Relaxed structures: In6GaAs7

In In6GaAs7, every Ga atom was replaced by B or Al. Each began in the structure of In6GaAs7, and the atoms and the lattice relaxed within its symmetry.

In6GaAs7 (R3m), relaxed in LAK (VASP):
{"group": "R3m", "cell": {"a": 4.351, "c": 74.618}, "sites": [["As", "3a", 0, 0, 0.0021], ["As", "3a", 0, 0, 0.1421], ["As", "3a", 0, 0, 0.287], ["As", "3a", 0, 0, 0.4272], ["As", "3a", 0, 0, 0.5721], ["As", "3a", 0, 0, 0.7123], ["As", "3a", 0, 0, 0.857], ["Ga", "3a", 0, 0, 0.6788], ["In", "3a", 0, 0, 0.1062], ["In", "3a", 0, 0, 0.2511], ["In", "3a", 0, 0, 0.3913], ["In", "3a", 0, 0, 0.536], ["In", "3a", 0, 0, 0.821], ["In", "3a", 0, 0, 0.9659]]}

In6GaAs7 (R3m), relaxed in PBEsol+D3 (SIESTA):
{"group": "R3m", "cell": {"a": 4.265, "c": 73.138}, "sites": [["As", "3a", 0, 0, 0.1429], ["As", "3a", 0, 0, 0.2878], ["As", "3a", 0, 0, 0.4279], ["As", "3a", 0, 0, 0.5729], ["As", "3a", 0, 0, 0.713], ["As", "3a", 0, 0, 0.8579], ["As", "3a", 0, 0, 0.9978], ["Ga", "3a", 0, 0, 0.3214], ["In", "3a", 0, 0, 0.0339], ["In", "3a", 0, 0, 0.1789], ["In", "3a", 0, 0, 0.4639], ["In", "3a", 0, 0, 0.6088], ["In", "3a", 0, 0, 0.7489], ["In", "3a", 0, 0, 0.8939]]}

In6BAs7 (R3m), unstable to distortion according to a learned potential, relaxed in PBEsol+D3 (SIESTA):
{"group": "R3m", "cell": {"a": 4.189, "c": 72.362}, "sites": [["As", "3a", 0, 0, 0.0054], ["As", "3a", 0, 0, 0.1407], ["As", "3a", 0, 0, 0.289], ["As", "3a", 0, 0, 0.4246], ["As", "3a", 0, 0, 0.5729], ["As", "3a", 0, 0, 0.7086], ["As", "3a", 0, 0, 0.8568], ["B", "3a", 0, 0, 0.68], ["In", "3a", 0, 0, 0.1045], ["In", "3a", 0, 0, 0.2528], ["In", "3a", 0, 0, 0.3885], ["In", "3a", 0, 0, 0.5367], ["In", "3a", 0, 0, 0.8206], ["In", "3a", 0, 0, 0.969]]}

In6AlAs7 (R3m), relaxed in LAK (VASP):
{"group": "R3m", "cell": {"a": 4.345, "c": 74.514}, "sites": [["Al", "3a", 0, 0, 0.3212], ["As", "3a", 0, 0, 0.143], ["As", "3a", 0, 0, 0.288], ["As", "3a", 0, 0, 0.4278], ["As", "3a", 0, 0, 0.573], ["As", "3a", 0, 0, 0.7128], ["As", "3a", 0, 0, 0.8579], ["As", "3a", 0, 0, 0.9976], ["In", "3a", 0, 0, 0.0338], ["In", "3a", 0, 0, 0.179], ["In", "3a", 0, 0, 0.464], ["In", "3a", 0, 0, 0.6091], ["In", "3a", 0, 0, 0.7488], ["In", "3a", 0, 0, 0.8939]]}

In6AlAs7 (R3m), relaxed in PBEsol+D3 (SIESTA):
{"group": "R3m", "cell": {"a": 4.263, "c": 73.099}, "sites": [["Al", "3a", 0, 0, 0.3215], ["As", "3a", 0, 0, 0.1429], ["As", "3a", 0, 0, 0.2879], ["As", "3a", 0, 0, 0.4279], ["As", "3a", 0, 0, 0.5729], ["As", "3a", 0, 0, 0.7129], ["As", "3a", 0, 0, 0.8579], ["As", "3a", 0, 0, 0.9976], ["In", "3a", 0, 0, 0.0338], ["In", "3a", 0, 0, 0.1789], ["In", "3a", 0, 0, 0.4639], ["In", "3a", 0, 0, 0.6089], ["In", "3a", 0, 0, 0.7489], ["In", "3a", 0, 0, 0.8939]]}
